Relaxed structures: MgHfIr2

Films of MgHfIr2 with (110) faces were cut to different thicknesses. Each has the bulk's composition, and bare surfaces. The in-plane lattice was held at the bulk's, and all atoms relaxed.

MgHfIr2 (P4/mmm), relaxed in PBEsol:
{"group": "P4/mmm", "cell": {"a": 3.213, "c": 6.161}, "sites": [["Hf", "1b", 0, 0, 0.5], ["Ir", "2h", 0.5, 0.5, 0.25], ["Mg", "1a", 0, 0, 0]]}

The (110) surface of MgHfIr2 (P4/mmm), 4.5 Å film, relaxed in r2SCAN:
8
Lattice="6.1986 0 0 0 4.557 0 0 0 15.2717" pbc="T T F"
Mg 0 2.279 6.394
Hf 3.099 2.279 6.487
Ir 1.569 0 6.653
Ir 4.63 0 6.653
Ir 1.569 2.279 8.619
Ir 4.63 2.279 8.619
Hf 3.099 0 8.785
Mg 0 0 8.877

The (110) surface of MgHfIr2 (P4/mmm), 4.5 Å film, relaxed in PBEsol:
8
Lattice="6.1611 0 0 0 4.5434 0 0 0 15.2717" pbc="T T F"
Mg 0 2.272 6.345
Hf 3.081 2.272 6.474
Ir 1.556 0 6.68
Ir 4.606 0 6.68
Ir 1.556 2.272 8.592
Ir 4.606 2.272 8.592
Hf 3.081 0 8.798
Mg 0 0 8.927

The (110) surface of MgHfIr2 (P4/mmm), 6.8 Å film, relaxed in r2SCAN:
12
Lattice="6.1986 0 0 0 4.557 0 0 0 17.5434" pbc="T T F"
Mg 0 2.279 6.307
Hf 3.099 2.279 6.515
Ir 1.542 0 6.618
Ir 4.657 0 6.618
Mg 0 0 8.772
Hf 3.099 0 8.772
Ir 1.533 2.279 8.772
Ir 4.666 2.279 8.772
Ir 1.542 0 10.925
Ir 4.657 0 10.925
Hf 3.099 2.279 11.028
Mg 0 2.279 11.237

The (110) surface of MgHfIr2 (P4/mmm), 6.8 Å film, relaxed in PBEsol:
12
Lattice="6.1611 0 0 0 4.5434 0 0 0 17.5434" pbc="T T F"
Mg 0 2.272 6.282
Hf 3.081 2.272 6.532
Ir 1.533 0 6.626
Ir 4.628 0 6.626
Mg 0 0 8.772
Hf 3.081 0 8.772
Ir 1.519 2.272 8.772
Ir 4.643 2.272 8.772
Ir 1.533 0 10.918
Ir 4.628 0 10.918
Hf 3.081 2.272 11.012
Mg 0 2.272 11.262

The (110) surface of MgHfIr2 (P4/mmm), 9.1 Å film, relaxed in r2SCAN:
16
Lattice="6.1986 0 0 0 4.557 0 0 0 19.8152" pbc="T T F"
Mg 0 2.279 6.277
Hf 3.099 2.279 6.454
Ir 1.51 0 6.66
Ir 4.688 0 6.66
Ir 1.541 2.279 8.721
Ir 4.657 2.279 8.721
Mg 0 0 8.832
Hf 3.099 0 8.761
Mg 0 2.279 10.983
Ir 1.541 0 11.094
Ir 4.657 0 11.094
Hf 3.099 2.279 11.054
Ir 1.51 2.279 13.156
Ir 4.688 2.279 13.156
Hf 3.099 0 13.362
Mg 0 0 13.538

The (110) surface of MgHfIr2 (P4/mmm), 9.1 Å film, relaxed in PBEsol:
16
Lattice="6.1611 0 0 0 4.5434 0 0 0 19.8152" pbc="T T F"
Mg 0 2.272 6.249
Hf 3.081 2.272 6.463
Ir 1.5 0 6.677
Ir 4.661 0 6.677
Ir 1.533 2.272 8.709
Ir 4.628 2.272 8.709
Mg 0 0 8.849
Hf 3.081 0 8.774
Mg 0 2.272 10.966
Hf 3.081 2.272 11.041
Ir 1.533 0 11.106
Ir 4.628 0 11.106
Ir 1.5 2.272 13.138
Ir 4.661 2.272 13.138
Hf 3.081 0 13.352
Mg 0 0 13.566

The (110) surface of MgHfIr2 (P4/mmm), 11.4 Å film, relaxed in r2SCAN:
20
Lattice="6.1986 0 0 0 4.557 0 0 0 22.0869" pbc="T T F"
Mg 0 2.279 6.283
Hf 3.099 2.279 6.457
Ir 1.507 0 6.655
Ir 4.691 0 6.655
Hf 3.099 0 8.739
Ir 1.538 2.279 8.75
Ir 4.66 2.279 8.75
Mg 0 0 8.823
Ir 1.545 0 11.043
Ir 4.653 0 11.043
Mg 0 2.279 11.043
Hf 3.099 2.279 11.043
Mg 0 0 13.264
Hf 3.099 0 13.348
Ir 1.538 2.279 13.337
Ir 4.66 2.279 13.337
Ir 1.507 0 15.432
Ir 4.691 0 15.432
Hf 3.099 2.279 15.63
Mg 0 2.279 15.804

The (110) surface of MgHfIr2 (P4/mmm), 11.4 Å film, relaxed in PBEsol:
20
Lattice="6.1611 0 0 0 4.5434 0 0 0 22.0869" pbc="T T F"
Mg 0 2.272 6.264
Hf 3.081 2.272 6.478
Ir 1.496 0 6.671
Ir 4.665 0 6.671
Hf 3.081 0 8.75
Ir 1.529 2.272 8.75
Ir 4.632 2.272 8.75
Mg 0 0 8.835
Ir 1.54 0 11.043
Ir 4.621 0 11.043
Mg 0 2.272 11.043
Hf 3.081 2.272 11.043
Mg 0 0 13.252
Hf 3.081 0 13.337
Ir 1.529 2.272 13.337
Ir 4.632 2.272 13.337
Ir 1.496 0 15.416
Ir 4.665 0 15.416
Hf 3.081 2.272 15.609
Mg 0 2.272 15.823
